Relaxed structures: Pd2AgSb

The outermost plane of Ag on both faces of a (110) film of Pd2AgSb was replaced by Li, Cu or Au. The film has 16 atoms in its cell. They relaxed, at the in-plane lattice that an earlier step gave it.

A (110) film of Pd2AgSb, about 9 Å thick (on the ordered crystal's own axes), relaxed in PBEsol:
16
Lattice="4.5518 0 0 0 6.4372 0 0 0 19.8283" pbc="T T F"
Sb 2.276 0 6.349
Ag 2.276 3.219 6.362
Pd 0 1.479 6.732
Pd 0 4.959 6.732
Pd 2.276 1.54 8.601
Pd 2.276 4.897 8.601
Sb 0 3.219 8.777
Ag 0 0 9.045
Ag 2.276 3.219 10.783
Sb 2.276 0 11.051
Pd 0 1.678 11.228
Pd 0 4.759 11.228
Pd 2.276 1.74 13.097
Pd 2.276 4.697 13.097
Ag 0 0 13.466
Sb 0 3.219 13.479

A (110) film of Pd2AgSb, about 9 Å thick (on the ordered crystal's own axes), relaxed in r2SCAN:
16
Lattice="4.5518 0 0 0 6.4372 0 0 0 19.8283" pbc="T T F"
Ag 2.276 3.219 6.205
Sb 2.276 0 6.281
Pd 0 1.479 6.681
Pd 0 4.958 6.681
Pd 2.276 1.589 8.513
Pd 2.276 4.848 8.513
Sb 0 3.219 8.76
Ag 0 0 9.05
Ag 2.276 3.219 10.779
Sb 2.276 0 11.068
Pd 0 1.63 11.315
Pd 0 4.808 11.315
Pd 2.276 1.74 13.147
Pd 2.276 4.698 13.147
Sb 0 3.219 13.547
Ag 0 0 13.623

A (110) film of Pd2AgSb, about 9 Å thick (on the ordered crystal's own axes), with Li for the outermost Ag, relaxed in PBEsol:
16
Lattice="4.5518 0 0 0 6.4372 0 0 0 20.1315" pbc="T T F"
Sb 2.276 0 6.486
Li 2.276 3.219 6.494
Pd 0 1.405 6.915
Pd 0 5.032 6.915
Pd 2.276 1.6 8.645
Pd 2.276 4.838 8.645
Sb 0 3.219 8.869
Ag 0 0 9.276
Ag 2.276 3.219 10.856
Sb 2.276 0 11.262
Pd 0 1.619 11.486
Pd 0 4.818 11.486
Pd 2.276 1.813 13.216
Pd 2.276 4.624 13.216
Li 0 0 13.638
Sb 0 3.219 13.645

A (110) film of Pd2AgSb, about 9 Å thick (on the ordered crystal's own axes), with Li for the outermost Ag, relaxed in r2SCAN:
16
Lattice="4.5518 0 0 0 6.4372 0 0 0 20.1315" pbc="T T F"
Sb 2.276 0 6.407
Li 2.276 3.219 6.361
Pd 0 1.4 6.838
Pd 0 5.037 6.838
Pd 2.276 1.66 8.544
Pd 2.276 4.777 8.544
Sb 0 3.219 8.794
Ag 0 0 9.275
Ag 2.276 3.219 10.856
Sb 2.276 0 11.337
Pd 0 1.559 11.588
Pd 0 4.878 11.588
Pd 2.276 1.818 13.293
Pd 2.276 4.619 13.293
Sb 0 3.219 13.724
Li 0 0 13.771

A (110) film of Pd2AgSb, about 9 Å thick (on the ordered crystal's own axes), with Cu for the outermost Ag, relaxed in PBEsol:
16
Lattice="4.5518 0 0 0 6.4372 0 0 0 20.1315" pbc="T T F"
Sb 2.276 0 6.53
Cu 2.276 3.219 6.826
Pd 0 1.547 6.883
Pd 0 4.89 6.883
Pd 2.276 1.537 8.775
Pd 2.276 4.9 8.775
Sb 0 3.219 8.932
Ag 0 0 9.157
Ag 2.276 3.219 10.974
Sb 2.276 0 11.199
Pd 0 1.681 11.357
Pd 0 4.756 11.357
Pd 2.276 1.672 13.249
Pd 2.276 4.766 13.249
Cu 0 0 13.305
Sb 0 3.219 13.601

A (110) film of Pd2AgSb, about 9 Å thick (on the ordered crystal's own axes), with Cu for the outermost Ag, relaxed in r2SCAN:
16
Lattice="4.5518 0 0 0 6.4372 0 0 0 20.1315" pbc="T T F"
Sb 2.276 0 6.473
Cu 2.276 3.219 6.737
Pd 0 1.562 6.83
Pd 0 4.875 6.83
Pd 2.276 1.569 8.72
Pd 2.276 4.869 8.72
Sb 0 3.219 8.912
Ag 0 0 9.145
Ag 2.276 3.219 10.987
Sb 2.276 0 11.219
Pd 0 1.65 11.412
Pd 0 4.787 11.412
Pd 2.276 1.657 13.302
Pd 2.276 4.78 13.302
Cu 0 0 13.395
Sb 0 3.219 13.659

A (110) film of Pd2AgSb, about 9 Å thick (on the ordered crystal's own axes), with Au for the outermost Ag, relaxed in PBEsol:
16
Lattice="4.5518 0 0 0 6.4372 0 0 0 20.1315" pbc="T T F"
Sb 2.276 0 6.523
Au 2.276 3.219 6.576
Pd 0 1.519 6.841
Pd 0 4.918 6.841
Pd 2.276 1.531 8.811
Pd 2.276 4.906 8.811
Sb 0 3.219 8.953
Ag 0 0 9.129
Ag 2.276 3.219 11.003
Sb 2.276 0 11.178
Pd 0 1.688 11.32
Pd 0 4.75 11.32
Pd 2.276 1.699 13.29
Pd 2.276 4.738 13.29
Au 0 0 13.556
Sb 0 3.219 13.608

A (110) film of Pd2AgSb, about 9 Å thick (on the ordered crystal's own axes), with Au for the outermost Ag, relaxed in r2SCAN:
16
Lattice="4.5518 0 0 0 6.4372 0 0 0 20.1315" pbc="T T F"
Au 2.276 3.219 6.435
Sb 2.276 0 6.464
Pd 0 1.532 6.799
Pd 0 4.905 6.799
Pd 2.276 1.57 8.739
Pd 2.276 4.867 8.739
Sb 0 3.219 8.98
Ag 0 0 9.124
Ag 2.276 3.219 11.007
Sb 2.276 0 11.151
Pd 0 1.649 11.393
Pd 0 4.789 11.393
Pd 2.276 1.687 13.333
Pd 2.276 4.75 13.333
Au 0 0 13.696
Sb 0 3.219 13.668
